Relaxed structures: Pb3Cd2S3Te2

A uniaxial stress strained Pb3Cd2S3Te2 along [1-100]. Positive strain is tensile. Indices refer to the conventional cell of the ordered crystal (R3m). The atoms and the rest of the lattice relaxed, so that the only stress is the imposed one.

Pb3Cd2S3Te2 (R3m), relaxed in HSE06 (VASP):
{"group": "R3m", "cell": {"a": 4.241, "c": 51.782}, "sites": [["Cd", "3a", 0, 0, 0.5989], ["Cd", "3a", 0, 0, 0.7985], ["Pb", "3a", 0, 0, 0.0059], ["Pb", "3a", 0, 0, 0.1919], ["Pb", "3a", 0, 0, 0.4047], ["S", "3a", 0, 0, 0.1046], ["S", "3a", 0, 0, 0.4924], ["S", "3a", 0, 0, 0.7052], ["Te", "3a", 0, 0, 0.2991], ["Te", "3a", 0, 0, 0.8988]]}

Pb3Cd2S3Te2 (R3m), relaxed in r2SCAN (VASP):
{"group": "R3m", "cell": {"a": 4.251, "c": 51.856}, "sites": [["Cd", "3a", 0, 0, 0.5989], ["Cd", "3a", 0, 0, 0.7984], ["Pb", "3a", 0, 0, 0.006], ["Pb", "3a", 0, 0, 0.1918], ["Pb", "3a", 0, 0, 0.4048], ["S", "3a", 0, 0, 0.1047], ["S", "3a", 0, 0, 0.4922], ["S", "3a", 0, 0, 0.7053], ["Te", "3a", 0, 0, 0.2991], ["Te", "3a", 0, 0, 0.8987]]}

Pb3Cd2S3Te2 (R3m), -1.5% uniaxial strain along [1-100], relaxed in HSE06 (VASP):
{"group": "Cm", "cell": {"a": 7.235, "b": 4.278, "c": 17.505, "beta": 97.96}, "sites": [["Cd", "2a", 0.1002, 0.5, 0.7968], ["Cd", "2a", 0.2995, 0.5, 0.3955], ["Pb", "2a", 0.0024, 0, 0.0175], ["Pb", "2a", 0.1967, 0, 0.5762], ["Pb", "2a", 0.4031, 0, 0.214], ["S", "2a", 0.0053, 0.5, 0.4777], ["S", "2a", 0.0928, 0, 0.3135], ["S", "2a", 0.1977, 0.5, 0.1151], ["Te", "2a", 0.297, 0, 0.8971], ["Te", "2a", 0.4054, 0.5, 0.6965]]}

Pb3Cd2S3Te2 (R3m), -1.5% uniaxial strain along [1-100], relaxed in PBEsol (VASP):
{"group": "Cm", "cell": {"a": 7.172, "b": 4.229, "c": 17.291, "beta": 98.22}, "sites": [["Cd", "2a", 0.0998, 0.5, 0.7966], ["Cd", "2a", 0.2988, 0.5, 0.3951], ["Pb", "2a", 0.0041, 0, 0.0184], ["Pb", "2a", 0.1947, 0, 0.5751], ["Pb", "2a", 0.4029, 0, 0.2145], ["S", "2a", 0.0992, 0, 0.3146], ["S", "2a", 0.2017, 0.5, 0.1161], ["S", "2a", 0.4985, 0, 0.4763], ["Te", "2a", 0.2982, 0, 0.8969], ["Te", "2a", 0.4021, 0.5, 0.6965]]}

Pb3Cd2S3Te2 (R3m), -1.5% uniaxial strain along [1-100], relaxed in r2SCAN (VASP):
{"group": "Cm", "cell": {"a": 7.252, "b": 4.279, "c": 17.541, "beta": 98.06}, "sites": [["Cd", "2a", 0.201, 0, 0.6047], ["Cd", "2a", 0.4, 0, 0.2033], ["Pb", "2a", 0.0968, 0.5, 0.7857], ["Pb", "2a", 0.3047, 0.5, 0.4243], ["Pb", "2a", 0.4964, 0.5, 0.9821], ["S", "2a", 0.2995, 0, 0.8842], ["S", "2a", 0.4032, 0.5, 0.686], ["S", "2a", 0.4994, 0, 0.5232], ["Te", "2a", 0.0973, 0, 0.3036], ["Te", "2a", 0.2016, 0.5, 0.1028]]}

Pb3Cd2S3Te2 (R3m), +1.5% uniaxial strain along [1-100], relaxed in HSE06 (VASP):
{"group": "Cm", "cell": {"a": 7.456, "b": 4.212, "c": 17.388, "beta": 98.16}, "sites": [["Cd", "2a", 0.0983, 0.5, 0.797], ["Cd", "2a", 0.2949, 0.5, 0.3959], ["Pb", "2a", 0.0082, 0, 0.0178], ["Pb", "2a", 0.1884, 0, 0.5761], ["Pb", "2a", 0.4016, 0, 0.2142], ["S", "2a", 0.1178, 0, 0.3134], ["S", "2a", 0.2145, 0.5, 0.1149], ["S", "2a", 0.4804, 0, 0.4774], ["Te", "2a", 0.3037, 0, 0.897], ["Te", "2a", 0.3922, 0.5, 0.6963]]}

Pb3Cd2S3Te2 (R3m), +1.5% uniaxial strain along [1-100], relaxed in PBEsol (VASP):
{"group": "Cm", "cell": {"a": 7.391, "b": 4.18, "c": 17.103, "beta": 98.07}, "sites": [["Cd", "2a", 0.2024, 0, 0.6049], ["Cd", "2a", 0.4019, 0, 0.2034], ["Pb", "2a", 0.094, 0.5, 0.7854], ["Pb", "2a", 0.3112, 0.5, 0.4252], ["Pb", "2a", 0.4918, 0.5, 0.9813], ["S", "2a", 0.015, 0.5, 0.5239], ["S", "2a", 0.2904, 0, 0.8838], ["S", "2a", 0.3886, 0.5, 0.6854], ["Te", "2a", 0.1048, 0, 0.3036], ["Te", "2a", 0.1998, 0.5, 0.1031]]}

Pb3Cd2S3Te2 (R3m), +1.5% uniaxial strain along [1-100], relaxed in r2SCAN (VASP):
{"group": "Cm", "cell": {"a": 7.473, "b": 4.224, "c": 17.39, "beta": 98.15}, "sites": [["Cd", "2a", 0.2031, 0, 0.6047], ["Cd", "2a", 0.4019, 0, 0.2032], ["Pb", "2a", 0.0962, 0.5, 0.7856], ["Pb", "2a", 0.3109, 0.5, 0.4245], ["Pb", "2a", 0.492, 0.5, 0.9818], ["S", "2a", 0.0168, 0.5, 0.5233], ["S", "2a", 0.2887, 0, 0.8842], ["S", "2a", 0.3859, 0.5, 0.6861], ["Te", "2a", 0.1056, 0, 0.3038], ["Te", "2a", 0.199, 0.5, 0.1028]]}

Pb3Cd2S3Te2 (R3m), +3% uniaxial strain along [1-100], relaxed in HSE06 (VASP):
{"group": "Cm", "cell": {"a": 7.57, "b": 4.174, "c": 17.827, "beta": 101.52}, "sites": [["Cd", "2a", 0.2275, 0, 0.5968], ["Cd", "2a", 0.4425, 0, 0.1939], ["Pb", "2a", 0.0883, 0.5, 0.7837], ["Pb", "2a", 0.3167, 0.5, 0.4202], ["Pb", "2a", 0.4955, 0.5, 0.9787], ["S", "2a", 0.0064, 0.5, 0.5273], ["S", "2a", 0.2759, 0, 0.8907], ["S", "2a", 0.3507, 0.5, 0.6946], ["Te", "2a", 0.0754, 0, 0.3092], ["Te", "2a", 0.2209, 0.5, 0.1049]]}

Pb3Cd2S3Te2 (R3m), +3% uniaxial strain along [1-100], relaxed in PBEsol (VASP):
{"group": "Cm", "cell": {"a": 7.5, "b": 4.159, "c": 17.02, "beta": 98.07}, "sites": [["Cd", "2a", 0.2043, 0, 0.6046], ["Cd", "2a", 0.4025, 0, 0.2032], ["Pb", "2a", 0.0943, 0.5, 0.7853], ["Pb", "2a", 0.3137, 0.5, 0.4252], ["Pb", "2a", 0.4901, 0.5, 0.9811], ["S", "2a", 0.0214, 0.5, 0.5238], ["S", "2a", 0.2858, 0, 0.8841], ["S", "2a", 0.3818, 0.5, 0.6858], ["Te", "2a", 0.1079, 0, 0.3037], ["Te", "2a", 0.1982, 0.5, 0.1031]]}

Pb3Cd2S3Te2 (R3m), +3% uniaxial strain along [1-100], relaxed in r2SCAN (VASP):
{"group": "Cm", "cell": {"a": 7.583, "b": 4.192, "c": 17.514, "beta": 99.49}, "sites": [["Cd", "2a", 0.2302, 0, 0.5993], ["Cd", "2a", 0.4079, 0, 0.1996], ["Pb", "2a", 0.0945, 0.5, 0.7848], ["Pb", "2a", 0.3259, 0.5, 0.4215], ["Pb", "2a", 0.4863, 0.5, 0.9807], ["S", "2a", 0.018, 0.5, 0.5249], ["S", "2a", 0.2752, 0, 0.8882], ["S", "2a", 0.3636, 0.5, 0.691], ["Te", "2a", 0.0983, 0, 0.3052], ["Te", "2a", 0.2002, 0.5, 0.1048]]}

Pb3Cd2S3Te2 (R3m), +3% uniaxial strain along [1-100], other dimensions held, relaxed in HSE06 (VASP):
{"group": "Cm", "cell": {"a": 7.566, "b": 4.241, "c": 17.446, "beta": 98.31}, "sites": [["Cd", "2a", 0.2343, 0, 0.5999], ["Cd", "2a", 0.3986, 0, 0.2006], ["Pb", "2a", 0.0992, 0.5, 0.7854], ["Pb", "2a", 0.3219, 0.5, 0.4215], ["Pb", "2a", 0.4872, 0.5, 0.9814], ["S", "2a", 0.0246, 0.5, 0.5235], ["S", "2a", 0.2715, 0, 0.8881], ["S", "2a", 0.3665, 0.5, 0.6902], ["Te", "2a", 0.1083, 0, 0.3047], ["Te", "2a", 0.1877, 0.5, 0.1048]]}

Pb3Cd2S3Te2 (R3m), +3% uniaxial strain along [1-100], other dimensions held, relaxed in PBEsol (VASP):
{"group": "Cm", "cell": {"a": 7.5, "b": 4.204, "c": 17.203, "beta": 98.36}, "sites": [["Cd", "2a", 0.0978, 0.5, 0.7969], ["Cd", "2a", 0.2948, 0.5, 0.3957], ["Pb", "2a", 0.0092, 0, 0.0187], ["Pb", "2a", 0.1871, 0, 0.5752], ["Pb", "2a", 0.4037, 0, 0.2146], ["S", "2a", 0.1186, 0, 0.314], ["S", "2a", 0.2145, 0.5, 0.1155], ["S", "2a", 0.4793, 0, 0.4764], ["Te", "2a", 0.3023, 0, 0.8966], ["Te", "2a", 0.3926, 0.5, 0.6965]]}

Pb3Cd2S3Te2 (R3m), +3% uniaxial strain along [1-100], other dimensions held, relaxed in r2SCAN (VASP):
{"group": "Cm", "cell": {"a": 7.583, "b": 4.251, "c": 17.469, "beta": 98.32}, "sites": [["Cd", "2a", 0.1007, 0.5, 0.7988], ["Cd", "2a", 0.2734, 0.5, 0.3991], ["Pb", "2a", 0.0109, 0, 0.0189], ["Pb", "2a", 0.1815, 0, 0.5775], ["Pb", "2a", 0.3989, 0, 0.2151], ["S", "2a", 0.1286, 0, 0.311], ["S", "2a", 0.2246, 0.5, 0.113], ["S", "2a", 0.4781, 0, 0.4758], ["Te", "2a", 0.3095, 0, 0.8956], ["Te", "2a", 0.3937, 0.5, 0.6952]]}
